Relaxed structures: InGaZnO4

In InGaZnO4, one Ga atom in 4 was replaced by H, Mg or Co. All runs used one cell of 28 atoms, in which the atoms and the lattice relaxed.

InGaZnO4 (R3m), relaxed in r2SCAN+rVV10:
{"group": "R3m", "cell": {"a": 3.302, "c": 25.695}, "sites": [["Ga", "3a", 0, 0, 0.4313], ["In", "3a", 0, 0, 0.2153], ["O", "3a", 0, 0, 0.0974], ["O", "3a", 0, 0, 0.3548], ["O", "3a", 0, 0, 0.507], ["O", "3a", 0, 0, 0.9232], ["Zn", "3a", 0, 0, 0.9996]]}

InGaZnO4 (R3m), relaxed in PBE0-1/3:
{"group": "R3m", "cell": {"a": 3.296, "c": 25.694}, "sites": [["Ga", "3a", 0, 0, 0.4314], ["In", "3a", 0, 0, 0.2151], ["O", "3a", 0, 0, 0.0976], ["O", "3a", 0, 0, 0.3551], ["O", "3a", 0, 0, 0.5072], ["O", "3a", 0, 0, 0.9227], ["Zn", "3a", 0, 0, 0.9995]]}

H substituting for Ga in InGaZnO4 (R3m), 1 in 4, spin-polarized, relaxed in r2SCAN:
{"group": "R3m", "cell": {"a": 6.719, "c": 24.736}, "sites": [["Ga", "9b", 0.167, 0.334, 0.4026], ["H", "3a", 0, 0, 0.0338], ["In", "3a", 0, 0, 0.2729], ["In", "9b", 0.0027, 0.5013, 0.2848], ["O", "3a", 0, 0, 0.1717], ["O", "3a", 0, 0, 0.4068], ["O", "3a", 0, 0, 0.5783], ["O", "3a", 0, 0, 0.9944], ["O", "9b", 0.0037, 0.5018, 0.15], ["O", "9b", 0.0066, 0.5033, 0.9915], ["O", "9b", 0.0154, 0.5077, 0.4099], ["O", "9b", 0.018, 0.509, 0.576], ["Zn", "3a", 0, 0, 0.4995], ["Zn", "9b", 0.1684, 0.3369, 0.828]]}

H substituting for Ga in InGaZnO4 (R3m), 1 in 4, spin-polarized, relaxed in PBEsol:
{"group": "R3m", "cell": {"a": 6.723, "c": 24.721}, "sites": [["Ga", "9b", 0.168, 0.3359, 0.9026], ["H", "3a", 0, 0, 0.5345], ["In", "3a", 0, 0, 0.7723], ["In", "9b", 0.0023, 0.5012, 0.7847], ["O", "3a", 0, 0, 0.0778], ["O", "3a", 0, 0, 0.4944], ["O", "3a", 0, 0, 0.6726], ["O", "3a", 0, 0, 0.9074], ["O", "9b", 0.0035, 0.5018, 0.6502], ["O", "9b", 0.0071, 0.5035, 0.4913], ["O", "9b", 0.0128, 0.5064, 0.9099], ["O", "9b", 0.0186, 0.5093, 0.0759], ["Zn", "3a", 0, 0, 0.9989], ["Zn", "9b", 0.1689, 0.3378, 0.3279]]}

H substituting for Ga in InGaZnO4 (R3m), 1 in 4, spin-polarized, relaxed in r2SCAN+rVV10:
{"group": "R3m", "cell": {"a": 6.699, "c": 24.649}, "sites": [["Ga", "9b", 0.1669, 0.3338, 0.9026], ["H", "3a", 0, 0, 0.5343], ["In", "3a", 0, 0, 0.7728], ["In", "9b", 0.0024, 0.5012, 0.7848], ["O", "3a", 0, 0, 0.0783], ["O", "3a", 0, 0, 0.4947], ["O", "3a", 0, 0, 0.6718], ["O", "3a", 0, 0, 0.9067], ["O", "9b", 0.0035, 0.5018, 0.6501], ["O", "9b", 0.0073, 0.5036, 0.4914], ["O", "9b", 0.0137, 0.5068, 0.9097], ["O", "9b", 0.0185, 0.5092, 0.0758], ["Zn", "3a", 0, 0, 0.9996], ["Zn", "9b", 0.1683, 0.3366, 0.3279]]}

H substituting for Ga in InGaZnO4 (R3m), 1 in 4, spin-polarized, relaxed in PBE0-1/3:
{"group": "R3m", "cell": {"a": 6.665, "c": 25.269}, "sites": [["Ga", "9b", 0.0041, 0.5021, 0.0682], ["H", "3a", 0, 0, 0.0337], ["In", "3a", 0, 0, 0.2724], ["In", "9b", 0.003, 0.5015, 0.2854], ["O", "3a", 0, 0, 0.1729], ["O", "3a", 0, 0, 0.4049], ["O", "3a", 0, 0, 0.5775], ["O", "3a", 0, 0, 0.9955], ["O", "9b", 0.0016, 0.5008, 0.9926], ["O", "9b", 0.0142, 0.5071, 0.4066], ["O", "9b", 0.0192, 0.5096, 0.579], ["O", "9b", 0.1671, 0.3342, 0.4792], ["Zn", "3a", 0, 0, 0.4998], ["Zn", "9b", 0.1683, 0.3365, 0.832]]}

Mg substituting for Ga in InGaZnO4 (R3m), 1 in 4, spin-polarized, relaxed in r2SCAN:
{"group": "R3m", "cell": {"a": 6.632, "c": 25.746}, "sites": [["Ga", "9b", 0.1679, 0.3358, 0.4014], ["In", "3a", 0, 0, 0.2831], ["In", "9b", 0.1675, 0.335, 0.6174], ["Mg", "3a", 0, 0, 0.0681], ["O", "3a", 0, 0, 0.1495], ["O", "3a", 0, 0, 0.404], ["O", "3a", 0, 0, 0.5773], ["O", "3a", 0, 0, 0.9901], ["O", "9b", 0.0018, 0.5009, 0.9923], ["O", "9b", 0.003, 0.5015, 0.147], ["O", "9b", 0.0109, 0.5055, 0.4055], ["O", "9b", 0.1672, 0.3344, 0.9087], ["Zn", "3a", 0, 0, 0.501], ["Zn", "9b", 0.167, 0.3341, 0.8319]]}

Mg substituting for Ga in InGaZnO4 (R3m), 1 in 4, spin-polarized, relaxed in PBEsol:
{"group": "R3m", "cell": {"a": 6.648, "c": 25.679}, "sites": [["Ga", "9b", 0.1679, 0.3359, 0.4016], ["In", "3a", 0, 0, 0.2828], ["In", "9b", 0.1675, 0.335, 0.6172], ["Mg", "3a", 0, 0, 0.0684], ["O", "3a", 0, 0, 0.1497], ["O", "3a", 0, 0, 0.4042], ["O", "3a", 0, 0, 0.5772], ["O", "3a", 0, 0, 0.99], ["O", "9b", 0.0017, 0.5008, 0.9922], ["O", "9b", 0.003, 0.5015, 0.1472], ["O", "9b", 0.0105, 0.5052, 0.4058], ["O", "9b", 0.1671, 0.3342, 0.9086], ["Zn", "3a", 0, 0, 0.5007], ["Zn", "9b", 0.1673, 0.3346, 0.8316]]}

Mg substituting for Ga in InGaZnO4 (R3m), 1 in 4, spin-polarized, relaxed in r2SCAN+rVV10:
{"group": "R3m", "cell": {"a": 6.618, "c": 25.659}, "sites": [["Ga", "9b", 0.1678, 0.3357, 0.9014], ["In", "3a", 0, 0, 0.7829], ["In", "9b", 0.1675, 0.3351, 0.1173], ["Mg", "3a", 0, 0, 0.5682], ["O", "3a", 0, 0, 0.0772], ["O", "3a", 0, 0, 0.4902], ["O", "3a", 0, 0, 0.6496], ["O", "3a", 0, 0, 0.904], ["O", "9b", 0.0019, 0.501, 0.4923], ["O", "9b", 0.0031, 0.5016, 0.6471], ["O", "9b", 0.0107, 0.5053, 0.9056], ["O", "9b", 0.167, 0.3341, 0.4086], ["Zn", "3a", 0, 0, 0.001], ["Zn", "9b", 0.1671, 0.3341, 0.3318]]}

Co substituting for Ga in InGaZnO4 (R3m), 1 in 4, spin-polarized, relaxed in r2SCAN:
{"group": "R3m", "cell": {"a": 6.637, "c": 25.54}, "sites": [["Co", "3a", 0, 0, 0.0668], ["Ga", "9b", 0, 0.5, 0.0691], ["In", "3a", 0, 0, 0.2851], ["In", "9b", 0.0011, 0.5005, 0.2845], ["O", "3a", 0, 0, 0.143], ["O", "3a", 0, 0, 0.4027], ["O", "3a", 0, 0, 0.577], ["O", "3a", 0, 0, 0.9942], ["O", "9b", 0.0005, 0.5003, 0.5768], ["O", "9b", 0.0009, 0.5005, 0.1459], ["O", "9b", 0.0016, 0.5008, 0.4038], ["O", "9b", 0.1669, 0.3338, 0.3262], ["Zn", "3a", 0, 0, 0.5001], ["Zn", "9b", 0.1673, 0.3347, 0.8325]]}

Co substituting for Ga in InGaZnO4 (R3m), 1 in 4, spin-polarized, relaxed in PBEsol:
{"group": "R3m", "cell": {"a": 6.638, "c": 25.516}, "sites": [["Co", "3a", 0, 0, 0.9325], ["Ga", "9b", 0.1669, 0.3337, 0.2643], ["In", "3a", 0, 0, 0.7152], ["In", "9b", 0.1668, 0.3335, 0.0486], ["O", "3a", 0, 0, 0.0057], ["O", "3a", 0, 0, 0.423], ["O", "3a", 0, 0, 0.5971], ["O", "3a", 0, 0, 0.8569], ["O", "9b", 0.0003, 0.5002, 0.0071], ["O", "9b", 0.0021, 0.501, 0.5964], ["O", "9b", 0.1668, 0.3336, 0.7567], ["O", "9b", 0.1668, 0.3337, 0.1874], ["Zn", "3a", 0, 0, 0.4998], ["Zn", "9b", 0.0019, 0.501, 0.5009]]}

Co substituting for Ga in InGaZnO4 (R3m), 1 in 4, spin-polarized, relaxed in r2SCAN+rVV10:
{"group": "R3m", "cell": {"a": 6.619, "c": 25.471}, "sites": [["Co", "3a", 0, 0, 0.0669], ["Ga", "9b", 0.0001, 0.5, 0.0691], ["In", "3a", 0, 0, 0.2851], ["In", "9b", 0.001, 0.5005, 0.2845], ["O", "3a", 0, 0, 0.1431], ["O", "3a", 0, 0, 0.4027], ["O", "3a", 0, 0, 0.577], ["O", "3a", 0, 0, 0.9942], ["O", "9b", 0.0005, 0.5002, 0.5768], ["O", "9b", 0.0008, 0.5004, 0.146], ["O", "9b", 0.0014, 0.5007, 0.4037], ["O", "9b", 0.1669, 0.3338, 0.3262], ["Zn", "3a", 0, 0, 0.5001], ["Zn", "9b", 0.1674, 0.3348, 0.8325]]}
